Relaxed structures: InAl3N4

Films of InAl3N4 with (010) faces were cut to different thicknesses. Each has the bulk's composition, and bare surfaces. Indices refer to the conventional cell of the ordered crystal (Cm). The in-plane lattice was held at the bulk's, and all atoms relaxed.

The (010) surface of InAl3N4 (Cm), 4.8 Å film, relaxed in PBEsol (VASP):
24
Lattice="10.4104 0.0006 0 -0.038 5.5728 0 0 0 16.2054" pbc="T T F"
N 5.953 0.885 6.353
N 0.719 1.045 6.502
N 8.29 4.567 6.523
In 10.329 4.693 6.482
N 3.271 4.731 6.603
Al 7.705 0.69 6.708
Al 2.49 0.779 6.73
Al 5.079 4.888 6.683
Al 0.036 1.826 8.103
N 8.442 1.811 8.103
N 3.126 1.904 8.103
In 5.244 1.908 8.103
N 0.742 3.562 8.103
Al 2.628 3.731 8.103
Al 7.792 3.667 8.103
N 5.871 3.913 8.103
Al 7.705 0.69 9.497
Al 2.49 0.779 9.476
Al 5.079 4.888 9.523
N 3.271 4.731 9.602
N 0.719 1.045 9.703
N 8.29 4.567 9.683
In 10.329 4.693 9.724
N 5.953 0.885 9.852

The (010) surface of InAl3N4 (Cm), 6.4 Å film, relaxed in PBEsol (VASP):
32
Lattice="10.4104 0.0006 0 -0.038 5.5728 0 0 0 17.808" pbc="T T F"
N 5.937 0.85 6.342
N 0.741 1.041 6.496
N 8.287 4.613 6.486
In 10.322 4.713 6.451
Al 7.689 0.717 6.723
N 3.286 4.724 6.718
Al 5.085 4.868 6.767
Al 2.479 0.747 6.853
Al 0.01 1.866 8.007
In 5.213 1.882 8.025
N 8.437 1.853 8.033
N 0.726 3.593 8.046
Al 7.775 3.692 8.004
Al 2.609 3.689 8.108
N 5.866 3.875 8.133
N 3.105 1.864 8.19
N 8.291 4.651 9.618
Al 7.833 0.902 9.7
N 0.68 1.089 9.675
N 5.951 0.807 9.762
Al 2.589 0.905 9.804
N 3.213 4.639 9.775
In -0.012 4.668 9.783
Al 5.196 4.652 9.801
Al 10.309 2.082 11.041
Al 7.665 3.534 10.955
N 8.51 1.938 11.09
Al 2.464 3.503 11.085
N 3.101 1.827 11.322
N 5.927 3.828 11.312
In 5.135 1.926 11.357
N 0.713 3.636 11.466

The (010) surface of InAl3N4 (Cm), 8.0 Å film, relaxed in PBEsol (VASP):
40
Lattice="10.4104 0.0006 0 -0.038 5.5728 0 0 0 19.4107" pbc="T T F"
N 5.963 0.861 6.309
In 10.31 4.693 6.44
N 0.719 1.025 6.51
N 8.282 4.598 6.559
N 3.293 4.74 6.67
Al 5.095 4.881 6.722
Al 7.694 0.708 6.766
Al 2.472 0.756 6.808
Al 0.009 1.84 8.047
In 5.209 1.893 7.985
N 0.737 3.563 8.013
N 8.44 1.841 8.102
N 3.099 1.89 8.139
Al 2.616 3.72 8.091
Al 7.765 3.683 8.088
N 5.855 3.886 8.11
N 5.952 0.847 9.705
Al 2.554 0.949 9.705
Al 7.839 0.884 9.705
N 0.631 1.074 9.705
In -0.016 4.605 9.705
N 8.265 4.59 9.705
N 3.19 4.672 9.705
Al 5.174 4.697 9.705
N 8.44 1.841 11.308
N 3.099 1.89 11.271
Al 2.616 3.72 11.319
Al 7.765 3.683 11.322
N 5.855 3.886 11.301
Al 0.009 1.84 11.364
In 5.209 1.893 11.426
N 0.737 3.563 11.397
Al 7.694 0.708 12.645
Al 2.472 0.756 12.603
N 3.293 4.74 12.741
Al 5.095 4.881 12.689
N 0.719 1.025 12.901
N 8.282 4.598 12.852
In 10.31 4.693 12.971
N 5.963 0.861 13.102
